Relaxed structures: BaAu3Bi3

Films of BaAu3Bi3 with (0001) faces were cut to different thicknesses. Each has the bulk's composition, and bare surfaces. Indices refer to the conventional cell of the ordered crystal (P63/m). The in-plane lattice was held at the bulk's, and all atoms relaxed.

The (0001) surface of BaAu3Bi3 (P63/m), 4.8 Å film, relaxed in PBEsol:
14
Lattice="9.6237 0 0 -4.8119 8.3344 0 0 0 15.4027" pbc="T T F"
Ba 4.812 2.778 5.753
Bi -0.991 2.303 6.746
Bi 3.313 6.324 6.746
Bi -2.322 8.041 6.746
Au 1.185 4.422 7.047
Au -1.574 5.097 7.047
Au 0.39 7.149 7.047
Au 4.422 1.185 8.356
Au 6.386 3.237 8.356
Au 3.627 3.912 8.356
Bi 7.134 0.293 8.656
Bi 1.499 2.01 8.656
Bi 5.803 6.031 8.656
Ba 0 5.556 9.65

The (0001) surface of BaAu3Bi3 (P63/m), 7.2 Å film, relaxed in PBEsol:
21
Lattice="9.6237 0 0 -4.8119 8.3344 0 0 0 17.8055" pbc="T T F"
Ba 4.812 2.778 6.111
Bi -1.313 2.806 6.438
Bi 3.038 5.794 6.438
Bi -1.725 8.068 6.438
Au 1.328 3.566 6.889
Au -2.388 5.402 6.889
Au 1.06 7.701 6.889
Au 4.689 1.028 8.903
Bi 7.616 0.952 8.903
Bi 1.828 1.263 8.903
Au 6.389 3.547 8.903
Au 3.358 3.759 8.903
Ba 0 5.556 8.903
Bi 4.991 6.12 8.903
Au 1.328 3.566 10.916
Au -2.388 5.402 10.916
Au 1.06 7.701 10.916
Bi -1.313 2.806 11.368
Bi 3.038 5.794 11.368
Bi -1.725 8.068 11.368
Ba 4.812 2.778 11.695

The (0001) surface of BaAu3Bi3 (P63/m), 9.6 Å film, relaxed in PBEsol:
28
Lattice="9.6237 0 0 -4.8119 8.3344 0 0 0 20.2082" pbc="T T F"
Bi -1.2 2.704 6.381
Bi 3.07 5.943 6.381
Bi -1.87 8.022 6.381
Ba 4.812 2.778 6.465
Au 1.348 3.739 6.671
Au -2.248 5.297 6.671
Au 0.899 7.633 6.671
Au 4.308 0.523 8.91
Bi 7.27 0.61 8.853
Bi 1.705 1.734 8.853
Au 7.017 3.47 8.91
Au 3.11 4.342 8.91
Ba 0 5.556 8.907
Bi 5.461 5.991 8.853
Ba 4.812 2.778 11.302
Au 1.701 3.992 11.298
Au -2.205 4.865 11.298
Au 0.504 7.812 11.298
Bi -0.649 2.344 11.355
Bi 3.107 6.601 11.355
Bi -2.458 7.724 11.355
Au 3.912 0.702 13.538
Au 7.06 3.037 13.538
Au 3.463 4.595 13.538
Ba 0 5.556 13.743
Bi 6.682 0.313 13.827
Bi 1.742 2.391 13.827
Bi 6.012 5.63 13.827

The (0001) surface of BaAu3Bi3 (P63/m), 12.0 Å film, relaxed in PBEsol:
35
Lattice="9.6237 0 0 -4.8119 8.3344 0 0 0 22.6109" pbc="T T F"
Bi -1.299 2.763 6.401
Ba 4.812 2.778 6.354
Bi 3.069 5.828 6.401
Bi -1.77 8.078 6.401
Au 1.248 3.691 6.744
Au -2.24 5.409 6.744
Au 0.992 7.57 6.744
Au 4.511 0.603 8.872
Bi 7.398 0.75 8.867
Bi 1.763 1.553 8.867
Au 6.846 3.605 8.872
Au 3.079 4.126 8.872
Bi 5.275 6.032 8.867
Ba 0 5.556 9.026
Bi -1.081 2.634 11.305
Ba 4.812 2.778 11.305
Au 1.585 3.575 11.305
Au -2.508 5.174 11.305
Bi 3.072 6.081 11.305
Au 0.923 7.92 11.305
Bi -1.991 7.954 11.305
Ba 0 5.556 13.585
Au 4.511 0.603 13.739
Bi 7.398 0.75 13.744
Bi 1.763 1.553 13.744
Au 6.846 3.605 13.739
Au 3.079 4.126 13.739
Bi 5.275 6.032 13.744
Au 1.248 3.691 15.867
Au -2.24 5.409 15.867
Au 0.992 7.57 15.867
Bi -1.299 2.763 16.21
Bi 3.069 5.828 16.21
Bi -1.77 8.078 16.21
Ba 4.812 2.778 16.256
